Nd2CuS4 (I4/mmm)

This crystal was modelled from La2CuS4 (I4/mmm; itself made from La2NiO4 by substitution) by replacing La by Gd, then replacing Gd by Ce, then replacing Ce by Nd.

The geometry is from PBEsol (VASP, 500 eV cutoff) under symmetry constraints. Values from the machine-learned potential SevenNet-0 follow a separate relaxation.

Computing times, on virtual CPUs of a shared server
Method | k-points | One run
PBEsol (VASP) | 8×8×8 | 2.9 min on 6 CPUs
SevenNet-0 | n/a | under 1 s on 1 CPU
One run is the wall time to compute the 7-atom cell from scratch, at fixed geometry with those k-points, plus any analysis of its bands, orbitals and charges, which differs between methods.

A machine-learned potential finds that this structure, once disturbed, distorts and gains at least 51 meV per atom. The density of states is a broadened average over interpolated bands, and can be 20% or more from the value at the Fermi level itself. The orbitals' densities at the program's own Fermi level add up to more than the PBEsol density of states. Two such values in three are over 10% too low, and some by half. The formation energy's elemental references include the S8 molecule. PBEsol: The 4f electrons are frozen in the core as in Lu3+, so there are no 4f levels or moments; without U the 4f levels lie too near the Fermi level. The spins were started parallel, and another order may lie lower.

Property | Method and value
Formation energy (eV/atom) | PBEsol gives −1.461, SevenNet-0 gives −1.422
Spin moment per atom (μB) | PBEsol gives 0.85
Volume per atom (Å³) | PBEsol gives 20.12, SevenNet-0 gives 21.28
Bulk modulus (GPa) | SevenNet-0 gives 95
Density of states at E_F (states/eV per atom) | PBEsol gives 0.88

It has no band gap in PBEsol, and the states at the Fermi level are mainly Nd f.

At 0 K, SevenNet-0 finds it unstable, with imaginary vibration at the zone centre (down to 90i cm⁻¹).

The crystal is tetragonal (I4/mmm). Its primitive cell in POSCAR format:
Nd2CuS4
1.0
-4.3558 0 0
0 4.3558 0
2.1779 -2.1779 -7.4216
S Cu Nd
4 1 2
Direct
0.8196 0.8196 0.6392
0.1804 0.1804 0.3608
0.5 0 0
0 0.5 0
0 0 0
0.6353 0.6353 0.2706
0.3647 0.3647 0.7294